Relaxed structures: GaAlP2

The amount of Sn in GaAlP2 was varied, by putting it in place of one P atom (site 1 of 6) in cells of 24 and 12 atoms. In each cell the atoms and the lattice relaxed.

GaAlP2 (Cm), relaxed in PBE (VASP):
{"group": "Cm", "cell": {"a": 20.164, "b": 3.887, "c": 6.389, "beta": 90.0}, "sites": [["Al", "2a", 0.1111, 0, 0.5001], ["Al", "2a", 0.2222, 0, 0.0006], ["Al", "2a", 0.3889, 0.5, 0.0001], ["Ga", "2a", 0.0556, 0.5, 0.9991], ["Ga", "2a", 0.2778, 0.5, 0.4996], ["Ga", "2a", 0.4444, 0, 0.4986], ["P", "2a", 0.0558, 0.5, 0.6244], ["P", "2a", 0.1112, 0, 0.1261], ["P", "2a", 0.2221, 0, 0.6265], ["P", "2a", 0.2777, 0.5, 0.1248], ["P", "2a", 0.389, 0.5, 0.6259], ["P", "2a", 0.4442, 0, 0.1241]]}

Sn substituting for P (site 1 of 6) in GaAlP2 (Cm), 8.33% Sn, relaxed in PBE (VASP):
24
Lattice="-0.0008 -3.8823 6.4818 -0.0025 -3.8841 -6.4829 10.2584 1.946 0.0016" pbc="T T T"
P 2.286 -3.885 -5.674
Ga 5.525 -1.95 -3.358
Ga 9.233 -3.961 -3.294
Al 2.251 -3.9 -3.267
P 1.168 -5.846 -2.432
P 4.475 -3.888 -2.437
P 1.212 -1.911 -2.44
Sn 7.889 -1.937 -2.367
Ga 1.156 -5.82 -0.023
Al 7.974 -5.82 0.029
Al 4.543 -3.86 -0.03
Ga 1.158 -1.943 -0.031
Al 4.543 -0.019 -0.021
Al 7.957 -1.94 0.237
P 5.662 -5.823 0.723
P 2.295 -3.879 0.807
P 9.168 -3.886 0.823
P 9.168 0.01 0.814
P 5.665 -1.941 0.879
Al 2.314 -3.858 3.217
Ga 9.257 -3.802 3.2
Ga 5.666 -1.937 3.279
P 4.517 -3.878 4.055
P 7.972 -1.937 4.074

Sn substituting for P (site 1 of 6) in GaAlP2 (Cm), 16.7% Sn, relaxed in PBE (VASP):
12
Lattice="0 3.832 0 -0.0118 0 6.6055 10.4969 -1.916 -0.0186" pbc="T T T"
Al 8.126 1.916 0.262
P 2.363 0 0.806
P 9.446 0 0.82
P 5.765 1.916 0.816
Al 2.352 0 3.237
Ga 9.634 0 3.154
Ga 5.608 1.916 3.212
P 4.53 0 4.121
P 1.27 1.916 4.123
Sn 8.009 1.916 4.229
Al 4.619 0 6.542
Ga 1.192 1.916 6.548
